Relaxed structures: WB4

Shear strain was applied to WB4 between [100] and [010]. The strain is the decrease of the right angle between them, in hundredths of a radian. Only the atoms relaxed in the strained cells.

WB4 (Immm), relaxed in TM (VASP):
{"group": "Immm", "cell": {"a": 2.952, "b": 4.951, "c": 5.779}, "sites": [["B", "8l", 0, 0.1893, 0.3452], ["W", "2a", 0, 0, 0]]}

WB4 (Immm), relaxed in HISS+SOC (our DFT code):
{"group": "Immm", "cell": {"a": 2.954, "b": 4.946, "c": 5.734}, "sites": [["B", "8l", 0, 0.1904, 0.3445], ["W", "2a", 0, 0, 0]]}

WB4 (Immm), +1.12% shear strain between [100] and [010], relaxed in r2SCAN (our DFT code):
{"group": "C2/m", "cell": {"a": 5.766, "b": 5.772, "c": 2.976, "beta": 120.43}, "sites": [["B", "8j", 0.1906, 0.345, 0.1916], ["W", "2a", 0, 0, 0]]}

WB4 (Immm), +1.12% shear strain between [100] and [010], relaxed in PBEsol (our DFT code):
{"group": "C2/m", "cell": {"a": 5.738, "b": 5.774, "c": 2.957, "beta": 120.38}, "sites": [["B", "8j", 0.1902, 0.3451, 0.1915], ["W", "2a", 0, 0, 0]]}

WB4 (Immm), +1.12% shear strain between [100] and [010], relaxed in TM (VASP):
{"group": "C2/m", "cell": {"a": 5.735, "b": 5.777, "c": 2.951, "beta": 120.33}, "sites": [["B", "8j", 0.1893, 0.3452, 0.1907], ["W", "2a", 0, 0, 0]]}

WB4 (Immm), +1.12% shear strain between [100] and [010], relaxed in HSE06 (our DFT code):
{"group": "C2/m", "cell": {"a": 5.746, "b": 5.761, "c": 2.963, "beta": 120.4}, "sites": [["B", "8j", 0.1901, 0.3451, 0.1911], ["W", "2a", 0, 0, 0]]}

WB4 (Immm), +1.12% shear strain between [100] and [010], relaxed in HISS+SOC (our DFT code):
{"group": "C2/m", "cell": {"a": 5.733, "b": 5.734, "c": 2.954, "beta": 120.37}, "sites": [["B", "8j", 0.1903, 0.3445, 0.1913], ["W", "2a", 0, 0, 0]]}

WB4 (Immm), +2.25% shear strain between [100] and [010], relaxed in r2SCAN (our DFT code):
{"group": "C2/m", "cell": {"a": 5.737, "b": 5.772, "c": 2.976, "beta": 119.95}, "sites": [["B", "8j", 0.1905, 0.345, 0.1925], ["W", "2a", 0, 0, 0]]}

WB4 (Immm), +2.25% shear strain between [100] and [010], relaxed in PBEsol (our DFT code):
{"group": "C2/m", "cell": {"a": 5.71, "b": 5.774, "c": 2.957, "beta": 119.9}, "sites": [["B", "8j", 0.1902, 0.3451, 0.1927], ["W", "2a", 0, 0, 0]]}

WB4 (Immm), +2.25% shear strain between [100] and [010], relaxed in TM (VASP):
{"group": "C2/m", "cell": {"a": 5.706, "b": 5.777, "c": 2.951, "beta": 119.85}, "sites": [["B", "8j", 0.1893, 0.3452, 0.1921], ["W", "2a", 0, 0, 0]]}

WB4 (Immm), +2.25% shear strain between [100] and [010], relaxed in HSE06 (our DFT code):
{"group": "C2/m", "cell": {"a": 5.718, "b": 5.761, "c": 2.963, "beta": 119.92}, "sites": [["B", "8j", 0.19, 0.3451, 0.1921], ["W", "2a", 0, 0, 0]]}

WB4 (Immm), +2.25% shear strain between [100] and [010], relaxed in HISS+SOC (our DFT code):
{"group": "C2/m", "cell": {"a": 5.704, "b": 5.734, "c": 2.954, "beta": 119.89}, "sites": [["B", "8j", 0.1903, 0.3445, 0.1923], ["W", "2a", 0, 0, 0]]}

WB4 (Immm), +3.38% shear strain between [100] and [010], relaxed in r2SCAN (our DFT code):
{"group": "C2/m", "cell": {"a": 5.708, "b": 5.772, "c": 2.976, "beta": 119.47}, "sites": [["B", "8j", 0.1904, 0.3449, 0.1935], ["W", "2a", 0, 0, 0]]}

WB4 (Immm), +3.38% shear strain between [100] and [010], relaxed in PBEsol (our DFT code):
{"group": "C2/m", "cell": {"a": 5.681, "b": 5.774, "c": 2.958, "beta": 119.42}, "sites": [["B", "8j", 0.19, 0.3451, 0.1938], ["W", "2a", 0, 0, 0]]}

WB4 (Immm), +3.38% shear strain between [100] and [010], relaxed in TM (VASP):
{"group": "C2/m", "cell": {"a": 5.678, "b": 5.777, "c": 2.952, "beta": 119.37}, "sites": [["B", "8j", 0.1891, 0.3452, 0.1933], ["W", "2a", 0, 0, 0]]}

WB4 (Immm), +3.38% shear strain between [100] and [010], relaxed in HSE06 (our DFT code):
{"group": "C2/m", "cell": {"a": 5.689, "b": 5.761, "c": 2.964, "beta": 119.44}, "sites": [["B", "8j", 0.1899, 0.345, 0.193], ["W", "2a", 0, 0, 0]]}

WB4 (Immm), +3.38% shear strain between [100] and [010], relaxed in HISS+SOC (our DFT code):
{"group": "C2/m", "cell": {"a": 5.676, "b": 5.734, "c": 2.954, "beta": 119.41}, "sites": [["B", "8j", 0.1902, 0.3445, 0.1932], ["W", "2a", 0, 0, 0]]}
